Relaxed structures: HfTiZr2O8

In HfTiZr2O8, one Hf atom in 5 was replaced by V or Nb. All runs used one cell of 60 atoms, in which the atoms and the lattice relaxed.

V substituting for Hf in HfTiZr2O8 (I-42m), 1 in 5, spin-polarized, relaxed in r2SCAN:
{"group": "I-4", "cell": {"a": 11.232, "c": 10.345}, "sites": [["Hf", "8g", 0.1011, 0.8003, 0.7498], ["O", "8g", 0.0213, 0.1599, 0.9074], ["O", "8g", 0.0334, 0.158, 0.158], ["O", "8g", 0.0381, 0.6154, 0.0998], ["O", "8g", 0.0459, 0.6326, 0.844], ["O", "8g", 0.0542, 0.663, 0.3404], ["O", "8g", 0.0604, 0.6768, 0.5937], ["O", "8g", 0.0642, 0.1434, 0.6586], ["O", "8g", 0.074, 0.143, 0.4054], ["O", "8g", 0.2269, 0.7566, 0.9047], ["O", "8g", 0.2308, 0.7538, 0.1569], ["Ti", "2d", 0, 0.5, 0.75], ["Ti", "8g", 0.0999, 0.7987, 0.2531], ["V", "2c", 0, 0.5, 0.25], ["Zr", "2a", 0, 0, 0], ["Zr", "2b", 0, 0, 0.5], ["Zr", "8g", 0.0984, 0.3024, 0.4973], ["Zr", "8g", 0.0993, 0.3006, 0.0038]]}

V substituting for Hf in HfTiZr2O8 (I-42m), 1 in 5, spin-polarized, relaxed in PBEsol:
{"group": "I-4", "cell": {"a": 11.191, "c": 10.278}, "sites": [["Hf", "8g", 0.1014, 0.8004, 0.7496], ["O", "8g", 0.0215, 0.1598, 0.9065], ["O", "8g", 0.0333, 0.1581, 0.1569], ["O", "8g", 0.0381, 0.6154, 0.1007], ["O", "8g", 0.0461, 0.6327, 0.8452], ["O", "8g", 0.054, 0.6624, 0.341], ["O", "8g", 0.0604, 0.6763, 0.5946], ["O", "8g", 0.0639, 0.1434, 0.6573], ["O", "8g", 0.0732, 0.1434, 0.4043], ["O", "8g", 0.2282, 0.7563, 0.9032], ["O", "8g", 0.2306, 0.7537, 0.1551], ["Ti", "2d", 0, 0.5, 0.75], ["Ti", "8g", 0.1001, 0.7986, 0.2534], ["V", "2c", 0, 0.5, 0.25], ["Zr", "2a", 0, 0, 0], ["Zr", "2b", 0, 0, 0.5], ["Zr", "8g", 0.0985, 0.3026, 0.4974], ["Zr", "8g", 0.0991, 0.3006, 0.0039]]}

Nb substituting for Hf in HfTiZr2O8 (I-42m), 1 in 5, spin-polarized, relaxed in r2SCAN:
{"group": "I-4", "cell": {"a": 11.255, "c": 10.402}, "sites": [["Hf", "8g", 0.1006, 0.7997, 0.7504], ["Nb", "2c", 0, 0.5, 0.25], ["O", "8g", 0.024, 0.1585, 0.9061], ["O", "8g", 0.0342, 0.1571, 0.158], ["O", "8g", 0.0395, 0.6193, 0.0954], ["O", "8g", 0.0446, 0.6335, 0.8423], ["O", "8g", 0.0559, 0.667, 0.3425], ["O", "8g", 0.0597, 0.6764, 0.594], ["O", "8g", 0.0655, 0.1449, 0.6581], ["O", "8g", 0.0755, 0.1413, 0.4058], ["O", "8g", 0.2232, 0.7578, 0.9077], ["O", "8g", 0.2327, 0.7539, 0.1594], ["Ti", "2d", 0, 0.5, 0.75], ["Ti", "8g", 0.0998, 0.8005, 0.2513], ["Zr", "2a", 0, 0, 0], ["Zr", "2b", 0, 0, 0.5], ["Zr", "8g", 0.0986, 0.3003, 0.4987], ["Zr", "8g", 0.1002, 0.2999, 0.001]]}

Nb substituting for Hf in HfTiZr2O8 (I-42m), 1 in 5, spin-polarized, relaxed in PBEsol:
{"group": "I-4", "cell": {"a": 11.213, "c": 10.328}, "sites": [["Hf", "8g", 0.1012, 0.7998, 0.7498], ["Nb", "2c", 0, 0.5, 0.25], ["O", "8g", 0.0244, 0.1582, 0.9046], ["O", "8g", 0.0343, 0.1576, 0.1563], ["O", "8g", 0.0393, 0.6187, 0.0954], ["O", "8g", 0.0451, 0.6336, 0.8431], ["O", "8g", 0.0555, 0.6658, 0.3413], ["O", "8g", 0.06, 0.6762, 0.594], ["O", "8g", 0.0647, 0.1451, 0.6562], ["O", "8g", 0.0737, 0.142, 0.4041], ["O", "8g", 0.2249, 0.7571, 0.9056], ["O", "8g", 0.2321, 0.7536, 0.1571], ["Ti", "2d", 0, 0.5, 0.75], ["Ti", "8g", 0.0999, 0.801, 0.2518], ["Zr", "2a", 0, 0, 0], ["Zr", "2b", 0, 0, 0.5], ["Zr", "8g", 0.0987, 0.3004, 0.4987], ["Zr", "8g", 0.0999, 0.2993, 0.0013]]}
